Relaxed structures: ZrSnS4

In ZrSnS4, every Zr atom was replaced by Ti or Hf. Each began in the structure of ZrSnS4, and the atoms and the lattice relaxed within its symmetry.

ZrSnS4 (Pc), relaxed in PBE (VASP):
{"group": "Pc", "cell": {"a": 6.182, "b": 6.581, "c": 6.44, "beta": 98.39}, "sites": [["S", "2a", 0.0878, 0.1483, 0.2939], ["S", "2a", 0.4508, 0.4857, 0.5362], ["S", "2a", 0.5667, 0.0506, 0.9938], ["S", "2a", 0.9055, 0.3629, 0.6921], ["Sn", "2a", 0.2739, 0.1753, 0.6776], ["Zr", "2a", 0.7153, 0.31, 0.3064]]}

TiSnS4 (Pc), relaxed in PBE (VASP) (doubtful: it relaxed to a cell whose proportions differ from the given one's by over 8%):
{"group": "Pc", "cell": {"a": 6.182, "b": 6.881, "c": 6.188, "beta": 102.73}, "sites": [["S", "2a", 0.049, 0.1388, 0.2953], ["S", "2a", 0.4754, 0.4532, 0.5002], ["S", "2a", 0.5407, 0.0928, 0.0484], ["S", "2a", 0.9108, 0.3592, 0.6863], ["Sn", "2a", 0.2824, 0.1847, 0.6839], ["Ti", "2a", 0.7417, 0.3461, 0.2859]]}

HfSnS4 (Pc), relaxed in PBEsol (GPAW):
{"group": "Pc", "cell": {"a": 6.055, "b": 6.429, "c": 6.31, "beta": 97.9}, "sites": [["Hf", "2a", 0.7135, 0.3037, 0.306], ["S", "2a", 0.0955, 0.1548, 0.2907], ["S", "2a", 0.4472, 0.4941, 0.5314], ["S", "2a", 0.5748, 0.048, 0.9911], ["S", "2a", 0.897, 0.3623, 0.6949], ["Sn", "2a", 0.272, 0.1833, 0.6857]]}

HfSnS4 (Pc), relaxed in r2SCAN (VASP):
{"group": "Pc", "cell": {"a": 6.135, "b": 6.493, "c": 6.356, "beta": 98.31}, "sites": [["Hf", "2a", 0.716, 0.3111, 0.309], ["S", "2a", 0.0863, 0.1471, 0.2909], ["S", "2a", 0.4493, 0.4865, 0.5374], ["S", "2a", 0.5675, 0.0514, 0.9928], ["S", "2a", 0.9073, 0.3646, 0.6938], ["Sn", "2a", 0.2735, 0.1754, 0.6762]]}

TiSnS4 (Pc), held on the lattice of ZrSnS4, relaxed in PBEsol (GPAW):
{"group": "Pc", "cell": {"a": 6.043, "b": 6.474, "c": 6.328, "beta": 97.81}, "sites": [["S", "2a", 0.0721, 0.1481, 0.3046], ["S", "2a", 0.4728, 0.4832, 0.5223], ["S", "2a", 0.5659, 0.0562, 0.0123], ["S", "2a", 0.8897, 0.3734, 0.6741], ["Sn", "2a", 0.2767, 0.1833, 0.6903], ["Ti", "2a", 0.7228, 0.3136, 0.2963]]}

TiSnS4 (Pc), held on the lattice of ZrSnS4, relaxed in PBE (VASP):
{"group": "Pc", "cell": {"a": 6.182, "b": 6.582, "c": 6.439, "beta": 98.4}, "sites": [["S", "2a", 0.0627, 0.1432, 0.3064], ["S", "2a", 0.4802, 0.4657, 0.5159], ["S", "2a", 0.5499, 0.0762, 0.0322], ["S", "2a", 0.8964, 0.368, 0.6703], ["Sn", "2a", 0.278, 0.1758, 0.6858], ["Ti", "2a", 0.7328, 0.3293, 0.2894]]}
